Relaxed structures: Li2MnN2

A uniaxial stress strained Li2MnN2 along [1-100]. Positive strain is tensile. Indices refer to the conventional cell of the ordered crystal (P-3m1). The atoms and the rest of the lattice relaxed, so that the only stress is the imposed one.

Li2MnN2 (P-3m1), spin-polarized, relaxed in LAK (VASP):
{"group": "P-3m1", "cell": {"a": 3.033, "c": 5.287}, "sites": [["Li", "2d", "1/3", "2/3", 0.3623], ["Mn", "1a", 0, 0, 0], ["N", "2d", "1/3", "2/3", 0.7929]]}

Li2MnN2 (P-3m1), -1.5% uniaxial strain along [1-100], spin-polarized, relaxed in r2SCAN (our DFT code):
{"group": "C2/m", "cell": {"a": 5.118, "b": 3.007, "c": 5.335, "beta": 90.03}, "sites": [["Li", "4i", 0.1682, 0.5, 0.3592], ["Mn", "2a", 0, 0, 0], ["N", "4i", 0.1667, 0.5, 0.7973]]}

Li2MnN2 (P-3m1), -1.5% uniaxial strain along [1-100], spin-polarized, relaxed in PBEsol (our DFT code):
{"group": "C2/m", "cell": {"a": 5.086, "b": 2.988, "c": 5.37, "beta": 90.02}, "sites": [["Li", "4i", 0.1683, 0.5, 0.355], ["Mn", "2a", 0, 0, 0], ["N", "4i", 0.1666, 0.5, 0.801]]}

Li2MnN2 (P-3m1), -1.5% uniaxial strain along [1-100], spin-polarized, relaxed in LAK (VASP):
{"group": "C2/m", "cell": {"a": 5.173, "b": 3.04, "c": 5.311, "beta": 90.03}, "sites": [["Li", "4i", 0.1681, 0.5, 0.3622], ["Mn", "2a", 0, 0, 0], ["N", "4i", 0.1669, 0.5, 0.793]]}

Li2MnN2 (P-3m1), -0.75% uniaxial strain along [1-100], spin-polarized, relaxed in r2SCAN (our DFT code):
{"group": "C2/m", "cell": {"a": 5.157, "b": 3.003, "c": 5.318, "beta": 90.02}, "sites": [["Li", "4i", 0.1674, 0.5, 0.3594], ["Mn", "2a", 0, 0, 0], ["N", "4i", 0.1667, 0.5, 0.7971]]}

Li2MnN2 (P-3m1), -0.75% uniaxial strain along [1-100], spin-polarized, relaxed in PBEsol (our DFT code):
{"group": "C2/m", "cell": {"a": 5.124, "b": 2.985, "c": 5.347, "beta": 90.01}, "sites": [["Li", "4i", 0.1675, 0.5, 0.3554], ["Mn", "2a", 0, 0, 0], ["N", "4i", 0.1667, 0.5, 0.8006]]}

Li2MnN2 (P-3m1), -0.75% uniaxial strain along [1-100], spin-polarized, relaxed in LAK (VASP):
{"group": "C2/m", "cell": {"a": 5.213, "b": 3.037, "c": 5.299, "beta": 90.02}, "sites": [["Li", "4i", 0.1674, 0.5, 0.3623], ["Mn", "2a", 0, 0, 0], ["N", "4i", 0.1668, 0.5, 0.7929]]}

Li2MnN2 (P-3m1), +0.75% uniaxial strain along [1-100], spin-polarized, relaxed in r2SCAN (our DFT code):
{"group": "C2/m", "cell": {"a": 5.235, "b": 2.997, "c": 5.287, "beta": 90.03}, "sites": [["Li", "4i", 0.166, 0.5, 0.6401], ["Mn", "2a", 0, 0, 0], ["N", "4i", 0.1666, 0.5, 0.2033]]}

Li2MnN2 (P-3m1), +0.75% uniaxial strain along [1-100], spin-polarized, relaxed in PBEsol (our DFT code):
{"group": "C2/m", "cell": {"a": 5.202, "b": 2.978, "c": 5.308, "beta": 90.02}, "sites": [["Li", "4i", 0.166, 0.5, 0.6438], ["Mn", "2a", 0, 0, 0], ["N", "4i", 0.1666, 0.5, 0.2]]}

Li2MnN2 (P-3m1), +0.75% uniaxial strain along [1-100], spin-polarized, relaxed in LAK (VASP):
{"group": "C2/m", "cell": {"a": 5.291, "b": 3.03, "c": 5.276, "beta": 90.03}, "sites": [["Li", "4i", 0.1661, 0.5, 0.6376], ["Mn", "2a", 0, 0, 0], ["N", "4i", 0.1665, 0.5, 0.2072]]}

Li2MnN2 (P-3m1), +1.5% uniaxial strain along [1-100], spin-polarized, relaxed in r2SCAN (our DFT code):
{"group": "C2/m", "cell": {"a": 5.274, "b": 2.993, "c": 5.274, "beta": 90.07}, "sites": [["Li", "4i", 0.1654, 0.5, 0.6399], ["Mn", "2a", 0, 0, 0], ["N", "4i", 0.1664, 0.5, 0.2035]]}

Li2MnN2 (P-3m1), +1.5% uniaxial strain along [1-100], spin-polarized, relaxed in PBEsol (our DFT code):
{"group": "C2/m", "cell": {"a": 5.241, "b": 2.974, "c": 5.29, "beta": 90.05}, "sites": [["Li", "4i", 0.1653, 0.5, 0.6434], ["Mn", "2a", 0, 0, 0], ["N", "4i", 0.1665, 0.5, 0.2003]]}

Li2MnN2 (P-3m1), +1.5% uniaxial strain along [1-100], spin-polarized, relaxed in LAK (VASP):
{"group": "C2/m", "cell": {"a": 5.331, "b": 3.026, "c": 5.265, "beta": 90.07}, "sites": [["Li", "4i", 0.1655, 0.5, 0.6375], ["Mn", "2a", 0, 0, 0], ["N", "4i", 0.1663, 0.5, 0.2074]]}

Li2MnN2 (P-3m1), +1.5% uniaxial strain along [1-100], other dimensions held, spin-polarized, relaxed in r2SCAN (our DFT code):
{"group": "C2/m", "cell": {"a": 5.274, "b": 3.0, "c": 5.303, "beta": 90.0}, "sites": [["Li", "4i", 0.1657, 0.5, 0.6413], ["Mn", "2a", 0, 0, 0], ["N", "4i", 0.1663, 0.5, 0.2025]]}

Li2MnN2 (P-3m1), +1.5% uniaxial strain along [1-100], other dimensions held, spin-polarized, relaxed in PBEsol (our DFT code):
{"group": "C2/m", "cell": {"a": 5.241, "b": 2.981, "c": 5.329, "beta": 90.0}, "sites": [["Li", "4i", 0.1656, 0.5, 0.6453], ["Mn", "2a", 0, 0, 0], ["N", "4i", 0.1664, 0.5, 0.1989]]}

Li2MnN2 (P-3m1), +1.5% uniaxial strain along [1-100], other dimensions held, spin-polarized, relaxed in LAK (VASP):
{"group": "C2/m", "cell": {"a": 5.331, "b": 3.032, "c": 5.299, "beta": 90.0}, "sites": [["Li", "4i", 0.1658, 0.5, 0.639], ["Mn", "2a", 0, 0, 0], ["N", "4i", 0.1662, 0.5, 0.2063]]}
